Relaxed structures: Ba3Zr2S7

In Ba3Zr2S7, every S atom was replaced by O or Te. Each began in the structure of Ba3Zr2S7, and the atoms and the lattice relaxed within its symmetry.

Ba3Zr2O7 (I4/mmm), relaxed in PBEsol (VASP):
{"group": "I4/mmm", "cell": {"a": 4.189, "c": 21.784}, "sites": [["Ba", "2a", 0, 0, 0], ["Ba", "4e", 0, 0, 0.1856], ["O", "2b", 0, 0, 0.5], ["O", "4e", 0, 0, 0.3069], ["O", "8g", 0, 0.5, 0.0961], ["Zr", "4e", 0, 0, 0.4027]]}

Ba3Zr2Te7 (I4/mmm), unstable to distortion according to a learned potential, relaxed in PBEsol (VASP):
{"group": "I4/mmm", "cell": {"a": 5.562, "c": 28.149}, "sites": [["Ba", "2a", 0, 0, 0], ["Ba", "4e", 0, 0, 0.1756], ["Te", "2b", 0, 0, 0.5], ["Te", "4e", 0, 0, 0.2964], ["Te", "8g", 0, 0.5, 0.0946], ["Zr", "4e", 0, 0, 0.3954]]}
